Relaxed structures: AlPb

In AlPb, every Al atom was replaced by Mg, Ga or In. Each began in the structure of AlPb, and the atoms and the lattice relaxed within its symmetry.

MgPb (C2/m), relaxed in PBEsol (VASP):
{"group": "C2/m", "cell": {"a": 11.317, "b": 3.438, "c": 5.398, "beta": 104.53}, "sites": [["Mg", "4i", 0.1297, 0, 0.3268], ["Pb", "4i", 0.119, 0.5, 0.8141]]}

GaPb (C2/m), relaxed in PBEsol (VASP):
{"group": "C2/m", "cell": {"a": 11.219, "b": 3.418, "c": 5.409, "beta": 111.75}, "sites": [["Ga", "4i", 0.1505, 0, 0.3608], ["Pb", "4i", 0.1039, 0.5, 0.8321]]}

InPb (C2/m), relaxed in PBEsol (VASP):
{"group": "C2/m", "cell": {"a": 11.454, "b": 3.572, "c": 5.661, "beta": 105.52}, "sites": [["In", "4i", 0.1319, 0, 0.3593], ["Pb", "4i", 0.1181, 0.5, 0.8452]]}

GaPb (C2/m), held on the lattice of AlPb, relaxed in PBEsol (VASP):
{"group": "C2/m", "cell": {"a": 11.21, "b": 3.335, "c": 5.454, "beta": 110.01}, "sites": [["Ga", "4i", 0.1508, 0, 0.3568], ["Pb", "4i", 0.1039, 0.5, 0.8286]]}
